Trigonal Mn3Co3Si2 from first principles

The starting structure is that of Fe3Si (Fm-3m), with Fe replaced by equal parts of Mn and Co in one ordered arrangement.

How was it computed?
Structure relaxed by PBE in the program Quantum ESPRESSO. Also run on that structure: optB86b-vdW (VASP). Relaxed separately: the machine-learned potential SevenNet-0.

Computing times, on virtual CPUs of a shared server
Method | k-points | One run
PBE (Quantum ESPRESSO) | 10×10×10 | 3.1 min on 16 CPUs
optB86b-vdW (VASP) | 10×10×10 | not given
SevenNet-0 | n/a | under 1 s on 1 CPU
One run is the wall time to compute the 8-atom cell from scratch, at fixed geometry with those k-points, plus any analysis of its bands, orbitals and charges, which differs between methods.

The density of states is a broadened average over interpolated bands, and can be 20% or more from the value at the Fermi level itself. The formation energy's elemental references include antiferromagnetic fcc Mn. Bulk Mn3Co3Si2 was computed with parallel spins. At its relaxed geometry under PBE, one antiparallel start ends about 25 meV per magnetic atom higher, and no other order was tried. The k-mesh alone can make changes of about 3% in the density of states, so its trend here is hardly resolved.

What does the calculation predict?
Property | Method and value
Formation energy (eV/atom) | PBE gives −0.256, SevenNet-0 gives −0.351
Bulk modulus (GPa) | SevenNet-0 gives 148
Density of states within 0.4 eV of E_F (states/eV per atom) | PBE gives 0.99, optB86b-vdW gives 1.10

What is known of its stability?
At 0 K, SevenNet-0 finds no imaginary vibration in a supercell of 64 atoms.

Where are the atoms?
data_Mn3Co3Si2
_symmetry_space_group_name_H-M 'R-3m'
_symmetry_Int_Tables_number 166
_cell_length_a 3.969
_cell_length_b 3.969
_cell_length_c 19.822
_cell_angle_alpha 90
_cell_angle_beta 90
_cell_angle_gamma 120
loop_
_atom_site_label
_atom_site_fract_x
_atom_site_fract_y
_atom_site_fract_z
Si1 0 0 0.2537
Mn1 0 0 0
Mn2 0 0 0.1273
Co1 0 0 0.3757
Co2 0 0 0.5